Relaxed structures: Tl2Ga2SeTe3

The Se and Te atoms of Tl2Ga2SeTe3 were arranged in different patterns on the sites that they share. All patterns used one cell of 16 atoms with 8 of these sites, and the atoms and the lattice relaxed.

Tl2Ga2SeTe3 (Cmmm), relaxed in PBEsol (VASP):
{"group": "Cmmm", "cell": {"a": 11.606, "b": 11.78, "c": 6.678}, "sites": [["Ga", "4k", 0, 0, 0.2486], ["Ga", "4l", 0, 0.5, 0.2623], ["Se", "4j", 0, 0.3415, 0.5], ["Te", "4g", 0.1727, 0.5, 0], ["Te", "4h", 0.1761, 0, 0.5], ["Te", "4i", 0, 0.1756, 0], ["Tl", "8m", 0.25, 0.25, 0.2543]]}

Tl2Ga2SeTe3 (Cmcm), relaxed in PBEsol (VASP):
{"group": "Cmcm", "cell": {"a": 11.559, "b": 11.818, "c": 6.681}, "sites": [["Ga", "8f", 0, 0.2495, 0.5069], ["Se", "4c", 0, 0.4051, 0.75], ["Te", "4c", 0, 0.0723, 0.75], ["Te", "8g", 0.175, 0.2509, 0.25], ["Tl", "8e", 0.2409, 0.5, 0]]}

Tl2Ga2SeTe3 (Pma2), relaxed in PBEsol (VASP):
{"group": "Pma2", "cell": {"a": 6.663, "b": 8.286, "c": 8.26}, "sites": [["Ga", "2a", 0, 0, 0.5105], ["Ga", "2b", 0, 0.5, 0.0071], ["Se", "2c", 0.25, 0.8459, 0.6654], ["Te", "2c", 0.25, 0.1754, 0.3322], ["Te", "2c", 0.25, 0.3257, 0.8292], ["Te", "2c", 0.25, 0.6776, 0.181], ["Tl", "2a", 0, 0, 0.9954], ["Tl", "2b", 0, 0.5, 0.5098]]}
